Sc4Ag2MgCu (C2/m)

Sc4Ag2MgCu was built from Sc2AgZn (Cmcm) by replacing Zn by Mg, then making a 2 + 2 superlattice of Mg and Cu (001) planes (on the ordered crystal's own axes).

We optimised the atoms and lattice with plane-wave r2SCAN in VASP, keeping the symmetry. For comparison we relaxed it with PBEsol (GPAW) and the machine-learned potential MACE-MPA-0.

Computing times, on virtual CPUs of a shared AMD EPYC server
Method | k-points | One run
r2SCAN (VASP) | 5×5×3 | not given
r2SCAN (GPAW) | 5×5×3 | 78 min on 8 CPUs
PBEsol (GPAW) | 5×5×3 | 10 min on 8 CPUs
rMS-RPBEl (VASP) | 5×5×3 | not given
MACE-MPA-0 | n/a | under 1 s on 1 CPU
One run is the wall time to compute the 16-atom cell from scratch, at fixed geometry with those k-points, plus any analysis of its bands, orbitals and charges, which differs between methods.

The density of states is a broadened average over interpolated bands, and can be 20% or more from the value at the Fermi level itself.

The crystal is monoclinic (C2/m). Its primitive cell in POSCAR format:
Sc4Ag2MgCu
1.0
5.9348 0.0008 0.0591
-2.0662 5.5635 -0.0591
0.0946 -0.0658 9.6452
Sc Cu Mg Ag
8 2 2 4
Direct
0.8707 0.6238 0.3836
0.8753 0.6361 0.8607
0.1247 0.3639 0.1393
0.1293 0.3762 0.6164
0.6361 0.8753 0.1393
0.6238 0.8707 0.6164
0.3762 0.1293 0.3836
0.3639 0.1247 0.8607
0.8967 0.1033 0.3781
0.1033 0.8967 0.6219
0.8667 0.1333 0.8775
0.1333 0.8667 0.1225
0.3608 0.6392 0.3698
0.3681 0.6319 0.8862
0.6319 0.3681 0.1138
0.6392 0.3608 0.6302

At 0 K, MACE-MPA-0 finds no imaginary vibration in a supercell of 64 atoms.

Property | r2SCAN | PBEsol | MACE-MPA-0
Formation energy (eV/atom) | −0.201 | −0.210 | −0.190
Volume per atom (Å³) | 19.90 | 19.27 | 20.17
Bulk modulus (GPa) | n/a | n/a | 64
Density of states within 0.4 eV of E_F (states/eV per atom) | 0.80 | 0.93 | n/a

It has no band gap in r2SCAN, and the states at the Fermi level are mainly Sc d.